Relaxed structures: PdAu2In

The crystal structure of PdAu2In was changed from P4/mmm to Fm-3m, F-43m or I-4m2. The composition was held, and the atoms and the lattice relaxed within each structure's symmetry.

PdAu2In (P4/mmm), relaxed in optB86b-vdW (VASP):
{"group": "P4/mmm", "cell": {"a": 4.113, "c": 4.134}, "sites": [["Au", "2e", 0, 0.5, 0.5], ["In", "1c", 0.5, 0.5, 0], ["Pd", "1a", 0, 0, 0]]}

PdAu2In (P4/mmm), relaxed in LAK (VASP):
{"group": "P4/mmm", "cell": {"a": 4.238, "c": 4.232}, "sites": [["Au", "2e", 0, 0.5, 0.5], ["In", "1c", 0.5, 0.5, 0], ["Pd", "1a", 0, 0, 0]]}

PdAu2In (P4/mmm), relaxed in r2SCAN-L (VASP):
{"group": "P4/mmm", "cell": {"a": 4.141, "c": 4.184}, "sites": [["Au", "2e", 0, 0.5, 0.5], ["In", "1c", 0.5, 0.5, 0], ["Pd", "1a", 0, 0, 0]]}

PdAu2In (P4/mmm), relaxed in HSE06 (our DFT code):
{"group": "P4/mmm", "cell": {"a": 4.055, "c": 4.255}, "sites": [["Au", "2e", 0, 0.5, 0.5], ["In", "1c", 0.5, 0.5, 0], ["Pd", "1a", 0, 0, 0]]}

PdAu2In (Fm-3m), unstable to distortion according to a learned potential, relaxed in PBEsol (our DFT code):
{"group": "Fm-3m", "cell": {"a": 6.497}, "sites": [["Au", "8c", 0.25, 0.25, 0.25], ["In", "4b", 0, 0, 0.5], ["Pd", "4a", 0, 0, 0]]}

PdAu2In (Fm-3m), unstable to distortion according to a learned potential, relaxed in optB86b-vdW (VASP):
{"group": "Fm-3m", "cell": {"a": 6.554}, "sites": [["Au", "8c", 0.25, 0.25, 0.25], ["In", "4b", 0, 0, 0.5], ["Pd", "4a", 0, 0, 0]]}

PdAu2In (Fm-3m), unstable to distortion according to a learned potential, relaxed in LAK (VASP):
{"group": "Fm-3m", "cell": {"a": 6.733}, "sites": [["Au", "8c", 0.25, 0.25, 0.25], ["In", "4b", 0, 0, 0.5], ["Pd", "4a", 0, 0, 0]]}

PdAu2In (Fm-3m), unstable to distortion according to a learned potential, relaxed in r2SCAN-L (VASP):
{"group": "Fm-3m", "cell": {"a": 6.609}, "sites": [["Au", "8c", 0.25, 0.25, 0.25], ["In", "4b", 0, 0, 0.5], ["Pd", "4a", 0, 0, 0]]}

PdAu2In (Fm-3m), unstable to distortion according to a learned potential, relaxed in HSE06 (our DFT code):
{"group": "Fm-3m", "cell": {"a": 6.549}, "sites": [["Au", "8c", 0.25, 0.25, 0.25], ["In", "4b", 0, 0, 0.5], ["Pd", "4a", 0, 0, 0]]}

PdAu2In (F-43m), unstable to distortion according to a learned potential, relaxed in PBEsol (our DFT code):
{"group": "F-43m", "cell": {"a": 6.493}, "sites": [["Au", "4a", 0, 0, 0], ["Au", "4c", 0.25, 0.25, 0.25], ["In", "4d", 0.25, 0.25, 0.75], ["Pd", "4b", 0, 0, 0.5]]}

PdAu2In (F-43m), unstable to distortion according to a learned potential, relaxed in optB86b-vdW (VASP):
{"group": "F-43m", "cell": {"a": 6.55}, "sites": [["Au", "4a", 0, 0, 0], ["Au", "4c", 0.25, 0.25, 0.25], ["In", "4d", 0.25, 0.25, 0.75], ["Pd", "4b", 0, 0, 0.5]]}

PdAu2In (F-43m), unstable to distortion according to a learned potential, relaxed in LAK (VASP):
{"group": "F-43m", "cell": {"a": 6.728}, "sites": [["Au", "4a", 0, 0, 0], ["Au", "4c", 0.25, 0.25, 0.25], ["In", "4d", 0.25, 0.25, 0.75], ["Pd", "4b", 0, 0, 0.5]]}

PdAu2In (F-43m), unstable to distortion according to a learned potential, relaxed in r2SCAN-L (VASP):
{"group": "F-43m", "cell": {"a": 6.604}, "sites": [["Au", "4a", 0, 0, 0], ["Au", "4c", 0.25, 0.25, 0.25], ["In", "4d", 0.25, 0.25, 0.75], ["Pd", "4b", 0, 0, 0.5]]}

PdAu2In (F-43m), unstable to distortion according to a learned potential, relaxed in HSE06 (our DFT code):
{"group": "F-43m", "cell": {"a": 6.547}, "sites": [["Au", "4a", 0, 0, 0], ["Au", "4c", 0.25, 0.25, 0.25], ["In", "4d", 0.25, 0.25, 0.75], ["Pd", "4b", 0, 0, 0.5]]}

PdAu2In (I-4m2), relaxed in optB86b-vdW (VASP):
{"group": "I-4m2", "cell": {"a": 4.139, "c": 8.174}, "sites": [["Au", "2a", 0, 0, 0], ["Au", "2d", 0, 0.5, 0.75], ["In", "2c", 0, 0.5, 0.25], ["Pd", "2b", 0, 0, 0.5]]}

PdAu2In (I-4m2), relaxed in LAK (VASP):
{"group": "I-4m2", "cell": {"a": 4.248, "c": 8.426}, "sites": [["Au", "2a", 0, 0, 0], ["Au", "2d", 0, 0.5, 0.75], ["In", "2c", 0, 0.5, 0.25], ["Pd", "2b", 0, 0, 0.5]]}

PdAu2In (I-4m2), relaxed in r2SCAN-L (VASP):
{"group": "I-4m2", "cell": {"a": 4.175, "c": 8.237}, "sites": [["Au", "2a", 0, 0, 0], ["Au", "2d", 0, 0.5, 0.75], ["In", "2c", 0, 0.5, 0.25], ["Pd", "2b", 0, 0, 0.5]]}
